Relaxed structures: NbCoNiAl

Hydrostatic pressure was applied to NbCoNiAl. The atoms and the lattice relaxed at each pressure.

NbCoNiAl (F-43m), spin-polarized, relaxed in optB86b-vdW (VASP):
{"group": "F-43m", "cell": {"a": 5.934}, "sites": [["Al", "4b", 0, 0, 0.5], ["Co", "4d", 0.25, 0.25, 0.75], ["Nb", "4a", 0, 0, 0], ["Ni", "4c", 0.25, 0.25, 0.25]]}

NbCoNiAl (F-43m), at 1.5 GPa, spin-polarized, relaxed in r2SCAN (our DFT code):
{"group": "F-43m", "cell": {"a": 5.947}, "sites": [["Al", "4b", 0, 0, 0.5], ["Co", "4d", 0.25, 0.25, 0.75], ["Nb", "4a", 0, 0, 0], ["Ni", "4c", 0.25, 0.25, 0.25]]}

NbCoNiAl (F-43m), at 1.5 GPa, spin-polarized, relaxed in PBEsol (our DFT code):
{"group": "F-43m", "cell": {"a": 5.892}, "sites": [["Al", "4b", 0, 0, 0.5], ["Co", "4c", 0.25, 0.25, 0.25], ["Nb", "4a", 0, 0, 0], ["Ni", "4d", 0.25, 0.25, 0.75]]}

NbCoNiAl (F-43m), at 1.5 GPa, spin-polarized, relaxed in optB86b-vdW (VASP):
{"group": "F-43m", "cell": {"a": 5.919}, "sites": [["Al", "4b", 0, 0, 0.5], ["Co", "4c", 0.25, 0.25, 0.25], ["Nb", "4a", 0, 0, 0], ["Ni", "4d", 0.25, 0.25, 0.75]]}

NbCoNiAl (F-43m), at 1.5 GPa, spin-polarized, relaxed in HSE06 (our DFT code) (doubtful):
{"group": "F-43m", "cell": {"a": 5.968}, "sites": [["Al", "4b", 0, 0, 0.5], ["Co", "4d", 0.25, 0.25, 0.75], ["Nb", "4a", 0, 0, 0], ["Ni", "4c", 0.25, 0.25, 0.25]]}

NbCoNiAl (F-43m), at 3 GPa, spin-polarized, relaxed in r2SCAN (our DFT code):
{"group": "F-43m", "cell": {"a": 5.931}, "sites": [["Al", "4b", 0, 0, 0.5], ["Co", "4c", 0.25, 0.25, 0.25], ["Nb", "4a", 0, 0, 0], ["Ni", "4d", 0.25, 0.25, 0.75]]}

NbCoNiAl (F-43m), at 3 GPa, spin-polarized, relaxed in PBEsol (our DFT code):
{"group": "F-43m", "cell": {"a": 5.878}, "sites": [["Al", "4b", 0, 0, 0.5], ["Co", "4c", 0.25, 0.25, 0.25], ["Nb", "4a", 0, 0, 0], ["Ni", "4d", 0.25, 0.25, 0.75]]}

NbCoNiAl (F-43m), at 3 GPa, spin-polarized, relaxed in optB86b-vdW (VASP):
{"group": "F-43m", "cell": {"a": 5.905}, "sites": [["Al", "4b", 0, 0, 0.5], ["Co", "4d", 0.25, 0.25, 0.75], ["Nb", "4a", 0, 0, 0], ["Ni", "4c", 0.25, 0.25, 0.25]]}

NbCoNiAl (F-43m), at 3 GPa, spin-polarized, relaxed in HSE06 (our DFT code) (doubtful):
{"group": "F-43m", "cell": {"a": 5.953}, "sites": [["Al", "4b", 0, 0, 0.5], ["Co", "4d", 0.25, 0.25, 0.75], ["Nb", "4a", 0, 0, 0], ["Ni", "4c", 0.25, 0.25, 0.25]]}

NbCoNiAl (F-43m), at 4.5 GPa, spin-polarized, relaxed in r2SCAN (our DFT code):
{"group": "F-43m", "cell": {"a": 5.917}, "sites": [["Al", "4b", 0, 0, 0.5], ["Co", "4d", 0.25, 0.25, 0.75], ["Nb", "4a", 0, 0, 0], ["Ni", "4c", 0.25, 0.25, 0.25]]}

NbCoNiAl (F-43m), at 4.5 GPa, spin-polarized, relaxed in PBEsol (our DFT code):
{"group": "F-43m", "cell": {"a": 5.865}, "sites": [["Al", "4b", 0, 0, 0.5], ["Co", "4d", 0.25, 0.25, 0.75], ["Nb", "4a", 0, 0, 0], ["Ni", "4c", 0.25, 0.25, 0.25]]}

NbCoNiAl (F-43m), at 4.5 GPa, spin-polarized, relaxed in optB86b-vdW (VASP):
{"group": "F-43m", "cell": {"a": 5.891}, "sites": [["Al", "4b", 0, 0, 0.5], ["Co", "4d", 0.25, 0.25, 0.75], ["Nb", "4a", 0, 0, 0], ["Ni", "4c", 0.25, 0.25, 0.25]]}

NbCoNiAl (F-43m), at 4.5 GPa, spin-polarized, relaxed in HSE06 (our DFT code) (doubtful):
{"group": "F-43m", "cell": {"a": 5.938}, "sites": [["Al", "4b", 0, 0, 0.5], ["Co", "4d", 0.25, 0.25, 0.75], ["Nb", "4a", 0, 0, 0], ["Ni", "4c", 0.25, 0.25, 0.25]]}

NbCoNiAl (F-43m), at 6 GPa, spin-polarized, relaxed in r2SCAN (our DFT code):
{"group": "F-43m", "cell": {"a": 5.903}, "sites": [["Al", "4b", 0, 0, 0.5], ["Co", "4d", 0.25, 0.25, 0.75], ["Nb", "4a", 0, 0, 0], ["Ni", "4c", 0.25, 0.25, 0.25]]}

NbCoNiAl (F-43m), at 6 GPa, spin-polarized, relaxed in PBEsol (our DFT code):
{"group": "F-43m", "cell": {"a": 5.852}, "sites": [["Al", "4b", 0, 0, 0.5], ["Co", "4d", 0.25, 0.25, 0.75], ["Nb", "4a", 0, 0, 0], ["Ni", "4c", 0.25, 0.25, 0.25]]}

NbCoNiAl (F-43m), at 6 GPa, spin-polarized, relaxed in optB86b-vdW (VASP):
{"group": "F-43m", "cell": {"a": 5.877}, "sites": [["Al", "4b", 0, 0, 0.5], ["Co", "4d", 0.25, 0.25, 0.75], ["Nb", "4a", 0, 0, 0], ["Ni", "4c", 0.25, 0.25, 0.25]]}

NbCoNiAl (F-43m), at 6 GPa, spin-polarized, relaxed in HSE06 (our DFT code) (doubtful):
{"group": "F-43m", "cell": {"a": 5.924}, "sites": [["Al", "4b", 0, 0, 0.5], ["Co", "4d", 0.25, 0.25, 0.75], ["Nb", "4a", 0, 0, 0], ["Ni", "4c", 0.25, 0.25, 0.25]]}
